Relaxed structures: KAg3Se2

In KAg3Se2, a fraction x of the K atoms was replaced by Li. Every composition used one cell of 12 atoms with 2 of these sites, and the atoms and the lattice relaxed.

KAg3Se2 (C2/m), relaxed in PBEsol (GPAW):
{"group": "C2/m", "cell": {"a": 16.262, "b": 4.294, "c": 8.692, "beta": 114.76}, "sites": [["Ag", "4i", 0.0553, 0, 0.4002], ["Ag", "4i", 0.0904, 0.5, 0.6452], ["Ag", "4i", 0.1871, 0.5, 0.4375], ["K", "4i", 0.1373, 0, 0.0513], ["Se", "4i", 0.0158, 0.5, 0.2023], ["Se", "4i", 0.2017, 0, 0.7067]]}
